Crystal record: CaPdGe2 (Cmcm)

CaPdGe2 was modelled from CaPdSn2 (Cmcm) by replacing Sn by Ge.

VASP relaxed the cell in r2SCAN, with PBE PAW potentials (Ca_sv, Ge_d, Pd), a 500 eV cutoff, Gaussian smearing of 0.1 eV. That geometry also served for SOGGA (VASP). A copy was also relaxed with PBEsol (GPAW) and the machine-learned potential PET-MAD-S 1.6.

Computing times, on virtual CPUs of a shared Intel Xeon server
Method | k-points | One run
r2SCAN (VASP) | 10×10×6 | not given
r2SCAN (GPAW) | 10×10×6 | 4.7 min on 8 CPUs
PBEsol (GPAW) | 10×10×6 | 3.1 min on 4 CPUs
SOGGA (VASP) | 10×10×6 | not given
PET-MAD-S 1.6 | n/a | under 1 s on 1 CPU
One run is the wall time to compute the 8-atom cell from scratch, at fixed geometry with those k-points, plus any analysis of its bands, orbitals and charges, which differs between methods.

SOGGA is a GGA for solids, which keeps the gradient expansion to second order. The density of states is a broadened average over interpolated bands, and can be 20% or more from the value at the Fermi level itself.

{"space_group": "Cmcm (No. 63)", "abc_angstrom": [4.37, 10.589, 6.619], "angles": [90, 90, 90], "sites": [["Ca", "4c", 0, 0.0844, 0.75], ["Pd", "4c", 0, 0.1952, 0.25], ["Ge", "8f", 0, 0.6317, 0.0534]]}

Property | Method and value
Formation energy (eV/atom) | r2SCAN gives −0.629, PBEsol gives −0.667, PET-MAD-S 1.6 gives −0.621
Volume per atom (Å³) | r2SCAN gives 19.14, PBEsol gives 18.73, PET-MAD-S 1.6 gives 18.83
Bulk modulus (GPa) | PET-MAD-S 1.6 gives 75
Density of states within 0.4 eV of E_F (states/eV per atom) | r2SCAN gives 0.30, PBEsol gives 0.33, SOGGA gives 0.34

It has no band gap in r2SCAN, and the states at the Fermi level are mainly Ge p and Pd d.

At 0 K, PET-MAD-S 1.6 finds no imaginary vibration in a supercell of 64 atoms.